Relaxed structures: La5Si5I3

Biaxial strain was applied to La5Si5I3 in the (001) plane. Positive strain is tensile. Indices refer to the conventional cell of the ordered crystal (C2/m). The atoms and the rest of the lattice relaxed, so that the only stress is the imposed one.

La5Si5I3 (C2/m), relaxed in PBEsol:
{"group": "C2/m", "cell": {"a": 23.836, "b": 4.198, "c": 15.648, "beta": 110.32}, "sites": [["I", "4i", 0.0597, 0, 0.9312], ["I", "4i", 0.0916, 0.5, 0.2055], ["I", "4i", 0.1728, 0, 0.4372], ["La", "4i", 0.018, 0, 0.2907], ["La", "4i", 0.0859, 0, 0.5625], ["La", "4i", 0.1603, 0.5, 0.0574], ["La", "4i", 0.1638, 0, 0.8338], ["La", "4i", 0.2377, 0.5, 0.331], ["Si", "4i", 0.0087, 0.5, 0.4274], ["Si", "4i", 0.076, 0.5, 0.7071], ["Si", "4i", 0.172, 0.5, 0.6817], ["Si", "4i", 0.2395, 0, 0.1896], ["Si", "4i", 0.2499, 0.5, 0.9597]]}

La5Si5I3 (C2/m), -1% biaxial strain in the (001) plane, relaxed in PBEsol:
{"group": "C2/m", "cell": {"a": 23.597, "b": 4.156, "c": 15.788, "beta": 110.26}, "sites": [["I", "4i", 0.058, 0, 0.9286], ["I", "4i", 0.0913, 0.5, 0.2042], ["I", "4i", 0.1728, 0, 0.4373], ["La", "4i", 0.0197, 0, 0.2928], ["La", "4i", 0.0868, 0, 0.5632], ["La", "4i", 0.1589, 0.5, 0.0561], ["La", "4i", 0.1634, 0, 0.8339], ["La", "4i", 0.2365, 0.5, 0.3291], ["Si", "4i", 0.0092, 0.5, 0.4283], ["Si", "4i", 0.0754, 0.5, 0.706], ["Si", "4i", 0.1727, 0.5, 0.6838], ["Si", "4i", 0.2385, 0, 0.1882], ["Si", "4i", 0.25, 0, 0.0403]]}

La5Si5I3 (C2/m), -2% biaxial strain in the (001) plane, relaxed in PBEsol:
{"group": "C2/m", "cell": {"a": 23.359, "b": 4.114, "c": 15.929, "beta": 110.17}, "sites": [["I", "4i", 0.0563, 0, 0.9264], ["I", "4i", 0.0908, 0.5, 0.2029], ["I", "4i", 0.173, 0, 0.4373], ["La", "4i", 0.0213, 0, 0.2949], ["La", "4i", 0.0877, 0, 0.5638], ["La", "4i", 0.1576, 0.5, 0.0549], ["La", "4i", 0.1629, 0, 0.8341], ["La", "4i", 0.2353, 0.5, 0.3272], ["Si", "4i", 0.0098, 0.5, 0.4293], ["Si", "4i", 0.0748, 0.5, 0.7048], ["Si", "4i", 0.1734, 0.5, 0.6859], ["Si", "4i", 0.2375, 0, 0.1868], ["Si", "4i", 0.2499, 0, 0.0404]]}

La5Si5I3 (C2/m), -3% biaxial strain in the (001) plane, relaxed in PBEsol:
{"group": "C2/m", "cell": {"a": 23.121, "b": 4.072, "c": 16.076, "beta": 110.04}, "sites": [["I", "4i", 0.0549, 0, 0.9244], ["I", "4i", 0.0902, 0.5, 0.2015], ["I", "4i", 0.1733, 0, 0.4372], ["La", "4i", 0.0229, 0, 0.2969], ["La", "4i", 0.0887, 0, 0.5644], ["La", "4i", 0.1563, 0.5, 0.054], ["La", "4i", 0.1624, 0, 0.8342], ["La", "4i", 0.234, 0.5, 0.3252], ["Si", "4i", 0.0103, 0.5, 0.4303], ["Si", "4i", 0.0741, 0.5, 0.7036], ["Si", "4i", 0.1741, 0.5, 0.688], ["Si", "4i", 0.2367, 0, 0.1854], ["Si", "4i", 0.2499, 0, 0.0405]]}

La5Si5I3 (C2/m), -3% biaxial strain in the (001) plane, other dimensions held, relaxed in PBEsol:
{"group": "C2/m", "cell": {"a": 23.121, "b": 4.072, "c": 15.592, "beta": 109.76}, "sites": [["I", "4i", 0.0543, 0, 0.9284], ["I", "4i", 0.0915, 0.5, 0.2029], ["I", "4i", 0.173, 0, 0.4382], ["La", "4i", 0.0218, 0, 0.2932], ["La", "4i", 0.0875, 0, 0.5637], ["La", "4i", 0.1567, 0.5, 0.0543], ["La", "4i", 0.1624, 0, 0.8351], ["La", "4i", 0.2358, 0.5, 0.3299], ["Si", "4i", 0.0101, 0.5, 0.4286], ["Si", "4i", 0.0746, 0.5, 0.7068], ["Si", "4i", 0.1731, 0.5, 0.6856], ["Si", "4i", 0.2367, 0, 0.1875], ["Si", "4i", 0.2497, 0, 0.0406]]}
